Relaxed structures: SnGe5Si2

In SnGe5Si2, one Sn atom in 5 was replaced by Al, Sb or Pb. All runs used one cell of 40 atoms, in which the atoms and the lattice relaxed.

SnGe5Si2 (I-4), relaxed in r2SCAN+rVV10:
{"group": "I-4", "cell": {"a": 5.703, "c": 11.372}, "sites": [["Ge", "2d", 0, 0.5, 0.75], ["Ge", "8g", 0.2295, 0.7621, 0.1294], ["Si", "2a", 0, 0, 0], ["Si", "2c", 0, 0.5, 0.25], ["Sn", "2b", 0, 0, 0.5]]}

Al substituting for Sn in SnGe5Si2 (I-4), 1 in 5, relaxed in r2SCAN:
{"group": "I-4", "cell": {"a": 12.758, "c": 11.367}, "sites": [["Al", "2b", 0, 0, 0.5], ["Ge", "2c", 0, 0.5, 0.25], ["Ge", "8g", 0.0405, 0.6562, 0.3709], ["Ge", "8g", 0.0443, 0.1413, 0.13], ["Ge", "8g", 0.0537, 0.1509, 0.6225], ["Ge", "8g", 0.0596, 0.6447, 0.8701], ["Ge", "8g", 0.098, 0.8008, 0.7477], ["Ge", "8g", 0.2411, 0.256, 0.3698], ["Si", "2a", 0, 0, 0], ["Si", "2d", 0, 0.5, 0.75], ["Si", "8g", 0.1001, 0.298, 0.5015], ["Si", "8g", 0.1005, 0.8018, 0.2518], ["Sn", "8g", 0.0999, 0.3002, 0.9997]]}

Al substituting for Sn in SnGe5Si2 (I-4), 1 in 5, relaxed in PBEsol:
{"group": "I-4", "cell": {"a": 12.743, "c": 11.354}, "sites": [["Al", "2b", 0, 0, 0.5], ["Ge", "2c", 0, 0.5, 0.25], ["Ge", "8g", 0.0403, 0.6564, 0.3708], ["Ge", "8g", 0.0442, 0.1413, 0.1301], ["Ge", "8g", 0.0538, 0.1509, 0.6225], ["Ge", "8g", 0.0596, 0.6447, 0.8701], ["Ge", "8g", 0.0979, 0.8008, 0.7477], ["Ge", "8g", 0.2408, 0.256, 0.3698], ["Si", "2a", 0, 0, 0], ["Si", "2d", 0, 0.5, 0.75], ["Si", "8g", 0.1001, 0.298, 0.5017], ["Si", "8g", 0.1006, 0.8018, 0.2518], ["Sn", "8g", 0.1, 0.3002, 0.9998]]}

Al substituting for Sn in SnGe5Si2 (I-4), 1 in 5, relaxed in r2SCAN+rVV10:
{"group": "I-4", "cell": {"a": 12.718, "c": 11.332}, "sites": [["Al", "2b", 0, 0, 0.5], ["Ge", "2c", 0, 0.5, 0.25], ["Ge", "8g", 0.0404, 0.6562, 0.3708], ["Ge", "8g", 0.0444, 0.1413, 0.1301], ["Ge", "8g", 0.0536, 0.151, 0.6225], ["Ge", "8g", 0.0596, 0.6448, 0.87], ["Ge", "8g", 0.098, 0.8008, 0.7477], ["Ge", "8g", 0.241, 0.2559, 0.3698], ["Si", "2a", 0, 0, 0], ["Si", "2d", 0, 0.5, 0.75], ["Si", "8g", 0.1001, 0.298, 0.5015], ["Si", "8g", 0.1005, 0.8018, 0.2518], ["Sn", "8g", 0.0999, 0.3002, 0.9997]]}

Sb substituting for Sn in SnGe5Si2 (I-4), 1 in 5, relaxed in r2SCAN:
{"group": "I-4", "cell": {"a": 12.842, "c": 11.407}, "sites": [["Ge", "2c", 0, 0.5, 0.25], ["Ge", "8g", 0.041, 0.6554, 0.3708], ["Ge", "8g", 0.044, 0.1411, 0.1289], ["Ge", "8g", 0.0567, 0.1616, 0.631], ["Ge", "8g", 0.0595, 0.6437, 0.87], ["Ge", "8g", 0.1014, 0.8003, 0.7505], ["Ge", "8g", 0.2426, 0.2562, 0.3702], ["Sb", "2b", 0, 0, 0.5], ["Si", "2a", 0, 0, 0], ["Si", "2d", 0, 0.5, 0.75], ["Si", "8g", 0.0986, 0.7993, 0.2502], ["Si", "8g", 0.1009, 0.3004, 0.4981], ["Sn", "8g", 0.0992, 0.3004, 0]]}

Sb substituting for Sn in SnGe5Si2 (I-4), 1 in 5, relaxed in PBEsol:
{"group": "I-4", "cell": {"a": 12.826, "c": 11.396}, "sites": [["Ge", "2c", 0, 0.5, 0.25], ["Ge", "8g", 0.0408, 0.6555, 0.3707], ["Ge", "8g", 0.0439, 0.141, 0.129], ["Ge", "8g", 0.0568, 0.1617, 0.631], ["Ge", "8g", 0.0597, 0.6437, 0.8698], ["Ge", "8g", 0.1014, 0.8003, 0.7504], ["Ge", "8g", 0.2428, 0.2563, 0.37], ["Sb", "2b", 0, 0, 0.5], ["Si", "2a", 0, 0, 0], ["Si", "2d", 0, 0.5, 0.75], ["Si", "8g", 0.0985, 0.7993, 0.2503], ["Si", "8g", 0.1011, 0.3004, 0.498], ["Sn", "8g", 0.099, 0.3005, 0]]}

Sb substituting for Sn in SnGe5Si2 (I-4), 1 in 5, relaxed in r2SCAN+rVV10:
{"group": "I-4", "cell": {"a": 12.8, "c": 11.36}, "sites": [["Ge", "2c", 0, 0.5, 0.25], ["Ge", "8g", 0.0409, 0.6554, 0.3707], ["Ge", "8g", 0.044, 0.141, 0.129], ["Ge", "8g", 0.0566, 0.1617, 0.631], ["Ge", "8g", 0.0596, 0.6438, 0.8699], ["Ge", "8g", 0.1014, 0.8003, 0.7504], ["Ge", "8g", 0.2426, 0.2561, 0.3701], ["Sb", "2b", 0, 0, 0.5], ["Si", "2a", 0, 0, 0], ["Si", "2d", 0, 0.5, 0.75], ["Si", "8g", 0.0986, 0.7993, 0.2502], ["Si", "8g", 0.1009, 0.3004, 0.4981], ["Sn", "8g", 0.0992, 0.3004, 0.0001]]}

Pb substituting for Sn in SnGe5Si2 (I-4), 1 in 5, relaxed in r2SCAN:
{"group": "I-4", "cell": {"a": 12.812, "c": 11.423}, "sites": [["Ge", "2c", 0, 0.5, 0.25], ["Ge", "8g", 0.0416, 0.6559, 0.3705], ["Ge", "8g", 0.044, 0.141, 0.1292], ["Ge", "8g", 0.0567, 0.1619, 0.6322], ["Ge", "8g", 0.0584, 0.644, 0.8713], ["Ge", "8g", 0.1002, 0.7996, 0.7508], ["Ge", "8g", 0.2403, 0.2556, 0.3714], ["Pb", "2b", 0, 0, 0.5], ["Si", "2a", 0, 0, 0], ["Si", "2d", 0, 0.5, 0.75], ["Si", "8g", 0.0994, 0.3007, 0.5], ["Si", "8g", 0.1006, 0.7995, 0.2491], ["Sn", "8g", 0.1004, 0.2997, 0.0001]]}

Pb substituting for Sn in SnGe5Si2 (I-4), 1 in 5, relaxed in PBEsol:
{"group": "I-4", "cell": {"a": 12.797, "c": 11.408}, "sites": [["Ge", "2c", 0, 0.5, 0.25], ["Ge", "8g", 0.0416, 0.656, 0.3703], ["Ge", "8g", 0.0439, 0.1409, 0.1293], ["Ge", "8g", 0.0568, 0.162, 0.6323], ["Ge", "8g", 0.0585, 0.6438, 0.8712], ["Ge", "8g", 0.1003, 0.7996, 0.7509], ["Ge", "8g", 0.2402, 0.2556, 0.3713], ["Pb", "2b", 0, 0, 0.5], ["Si", "2a", 0, 0, 0], ["Si", "2d", 0, 0.5, 0.75], ["Si", "8g", 0.0993, 0.3007, 0.5], ["Si", "8g", 0.1006, 0.7994, 0.249], ["Sn", "8g", 0.1004, 0.2997, 0.0001]]}

Pb substituting for Sn in SnGe5Si2 (I-4), 1 in 5, relaxed in r2SCAN+rVV10:
{"group": "I-4", "cell": {"a": 12.77, "c": 11.386}, "sites": [["Ge", "2c", 0, 0.5, 0.25], ["Ge", "8g", 0.0416, 0.6559, 0.3704], ["Ge", "8g", 0.044, 0.141, 0.1293], ["Ge", "8g", 0.0567, 0.162, 0.6322], ["Ge", "8g", 0.0584, 0.644, 0.8712], ["Ge", "8g", 0.1003, 0.7996, 0.7508], ["Ge", "8g", 0.2403, 0.2555, 0.3713], ["Pb", "2b", 0, 0, 0.5], ["Si", "2a", 0, 0, 0], ["Si", "2d", 0, 0.5, 0.75], ["Si", "8g", 0.0994, 0.3007, 0.5], ["Si", "8g", 0.1005, 0.7995, 0.2491], ["Sn", "8g", 0.1004, 0.2997, 0.0001]]}
